Relaxed structures: KMgF3

In KMgF3, every K atom was replaced by Na or Cs. Each began in the structure of KMgF3, and the atoms and the lattice relaxed within its symmetry.

KMgF3 (Pm-3m), relaxed in r2SCAN+D3(BJ)-ATM:
{"group": "Pm-3m", "cell": {"a": 3.968}, "sites": [["F", "3d", 0, 0, 0.5], ["K", "1b", 0.5, 0.5, 0.5], ["Mg", "1a", 0, 0, 0]]}

NaMgF3 (Pm-3m), unstable to distortion according to a learned potential, relaxed in r2SCAN+D3(BJ)-ATM:
{"group": "Pm-3m", "cell": {"a": 3.876}, "sites": [["F", "3d", 0, 0, 0.5], ["Mg", "1a", 0, 0, 0], ["Na", "1b", 0.5, 0.5, 0.5]]}

CsMgF3 (Pm-3m), relaxed in r2SCAN:
{"group": "Pm-3m", "cell": {"a": 4.194}, "sites": [["Cs", "1b", 0.5, 0.5, 0.5], ["F", "3d", 0, 0, 0.5], ["Mg", "1a", 0, 0, 0]]}
